Relaxed structures: RhTe2

Films of RhTe2 with (001) faces were cut to different thicknesses. Each has the bulk's composition, and bare surfaces. The in-plane lattice was held at the bulk's, and all atoms relaxed.

The (001) surface of RhTe2 (Pa-3), 6.4 Å film, relaxed in r2SCAN (VASP):
12
Lattice="6.5004 0 0 0 6.5004 0 0 0 17.9117" pbc="T T F"
Te 5.566 2.333 6.517
Te 4.184 5.583 6.517
Rh 6.426 0.062 7.535
Rh 3.325 3.312 7.535
Te 2.424 0.855 7.984
Te 0.826 4.105 7.984
Te 5.675 0.855 9.927
Te 4.076 4.105 9.927
Rh 3.176 0.062 10.377
Rh 0.074 3.312 10.377
Te 2.316 2.333 11.395
Te 0.934 5.583 11.395

The (001) surface of RhTe2 (Pa-3), 6.4 Å film, relaxed in PBEsol (GPAW):
12
Lattice="6.4252 0 0 0 6.4252 0 0 0 17.9117" pbc="T T F"
Te 5.487 2.303 6.532
Te 4.151 5.516 6.532
Rh 6.36 0.062 7.543
Rh 3.278 3.274 7.543
Te 2.397 0.847 8.004
Te 0.815 4.06 8.004
Te 5.61 0.847 9.907
Te 4.028 4.06 9.907
Rh 3.147 0.062 10.368
Rh 0.065 3.274 10.368
Te 2.274 2.303 11.379
Te 0.938 5.516 11.379

The (001) surface of RhTe2 (Pa-3), 9.6 Å film, relaxed in r2SCAN (VASP):
18
Lattice="6.5004 0 0 0 6.5004 0 0 0 21.1249" pbc="T T F"
Te 5.566 2.176 6.475
Te 4.185 5.426 6.475
Rh 3.33 3.143 7.497
Rh 6.421 6.393 7.497
Te 2.433 0.683 7.984
Te 0.817 3.933 7.984
Te 5.671 0.826 9.786
Te 4.08 4.076 9.786
Rh 3.25 0 10.562
Rh 0 3.25 10.562
Te 2.421 2.424 11.339
Te 0.829 5.674 11.339
Te 5.683 2.567 13.141
Te 4.067 5.817 13.141
Rh 0.08 0.107 13.628
Rh 3.17 3.357 13.628
Te 2.315 1.074 14.65
Te 0.935 4.324 14.65

The (001) surface of RhTe2 (Pa-3), 9.6 Å film, relaxed in PBEsol (GPAW):
18
Lattice="6.4252 0 0 0 6.4252 0 0 0 21.1249" pbc="T T F"
Te 5.485 2.119 6.517
Te 4.153 5.332 6.517
Rh 3.28 3.08 7.535
Rh 6.358 6.293 7.535
Te 2.401 0.654 8.033
Te 0.812 3.867 8.033
Te 5.596 0.826 9.785
Te 4.042 4.039 9.785
Rh 3.213 0 10.562
Rh 0 3.213 10.562
Te 2.384 2.386 11.34
Te 0.829 5.599 11.34
Te 5.613 2.558 13.092
Te 4.025 5.771 13.092
Rh 0.068 0.132 13.59
Rh 3.145 3.345 13.59
Te 2.273 1.094 14.608
Te 0.94 4.306 14.608

The (001) surface of RhTe2 (Pa-3), 12.9 Å film, relaxed in r2SCAN (VASP):
24
Lattice="6.5004 0 0 0 6.5004 0 0 0 24.3381" pbc="T T F"
Te 5.572 2.274 6.431
Te 4.179 5.524 6.431
Rh 3.32 3.224 7.456
Rh 6.431 6.474 7.456
Te 2.439 0.778 7.96
Te 0.811 4.029 7.96
Te 5.655 0.909 9.736
Te 4.096 4.159 9.736
Rh 3.259 0.076 10.562
Rh 6.491 3.327 10.562
Te 2.421 2.489 11.368
Te 0.829 5.74 11.368
Te 5.672 2.489 12.97
Te 4.079 5.74 12.97
Rh 0.009 0.076 13.776
Rh 3.241 3.327 13.776
Te 2.405 0.909 14.602
Te 0.846 4.159 14.602
Te 5.689 0.778 16.378
Te 4.062 4.029 16.378
Rh 0.07 3.224 16.883
Rh 3.18 6.474 16.883
Te 2.322 2.274 17.908
Te 0.928 5.524 17.908

The (001) surface of RhTe2 (Pa-3), 12.9 Å film, relaxed in PBEsol (GPAW):
24
Lattice="6.4252 0 0 0 6.4252 0 0 0 24.3381" pbc="T T F"
Te 5.492 2.226 6.495
Te 4.146 5.438 6.495
Rh 3.273 3.172 7.517
Rh 6.365 6.384 7.517
Te 2.403 0.759 8.033
Te 0.809 3.972 8.033
Te 5.572 0.926 9.752
Te 4.066 4.139 9.752
Rh 3.21 0.088 10.578
Rh 0.003 3.301 10.578
Te 2.392 2.467 11.383
Te 0.821 5.68 11.383
Te 5.605 2.467 12.955
Te 4.033 5.68 12.955
Rh 6.423 0.088 13.76
Rh 3.215 3.301 13.76
Te 2.359 0.926 14.586
Te 0.853 4.139 14.586
Te 5.616 0.759 16.305
Te 4.022 3.972 16.305
Rh 0.06 3.172 16.821
Rh 3.153 6.384 16.821
Te 2.279 2.226 17.843
Te 0.934 5.438 17.843
